V2W2MoCN4 (Cm)

V2W2MoCN4 was built from V2W2MoN5 (Cm; itself made from WN by substitution) by replacing 20% of the N by C in an ordered pattern.

How was it computed?
r2SCAN: meta-GGA DFT (our DFT code), gave the structure
SevenNet-l3i5: machine-learned potential, relaxed for itself

Computing times, on virtual CPUs of a shared Intel Xeon (Granite Rapids) server
Method | k-points | One run
r2SCAN (our DFT code) | 11×6×11 | 2.1 min on 4 CPUs
r2SCAN (VASP) | 11×6×11 | not given
LAK (VASP) | 11×6×11 | not given
SevenNet-l3i5 | n/a | under 1 s on 1 CPU
One run is the wall time to compute the 10-atom cell from scratch, at fixed geometry with those k-points, plus any analysis of its bands, orbitals and charges, which differs between methods.

The formation energy's elemental references include diamond-cubic C. The density of states is a broadened average over interpolated bands, and can be 20% or more from the value at the Fermi level itself.

What does the calculation predict?
Formation energy (eV/atom): r2SCAN gives −0.706, SevenNet-l3i5 gives −0.549
Volume per atom (Å³): r2SCAN gives 9.57, SevenNet-l3i5 gives 9.83
Bulk modulus (GPa): SevenNet-l3i5 gives 345
Density of states within 0.4 eV of E_F (states/eV per atom): r2SCAN gives 0.39

It has no band gap in r2SCAN, and the states at the Fermi level are mainly V d and W d.

What is known of its stability?
At 0 K, SevenNet-l3i5 finds no imaginary vibration in a supercell of 20 atoms. Its r2SCAN energy of mixing from V2W2MoN5 and V2W2MoC5 in the Cm structure is −69 meV/atom.

Where are the atoms?
The crystal is monoclinic, Cm (No. 8), with a = 12.070 Å, b = 2.836 Å, c = 5.620 Å, β = 95.6°. Its sites are C 2a (0.5325, 0, 0.133); N 2a (0.1361, 0, 0.530), 2a (0.7349, 0, 0.938), 2a (0.3318, 0, 0.330), 2a (0.9312, 0, 0.737); V 2a (0.8987, 0, 0.103), 2a (0.7019, 0, 0.299); Mo 2a (0.5012, 0, 0.494); W 2a (0.0983, 0, 0.904), 2a (0.3001, 0, 0.698).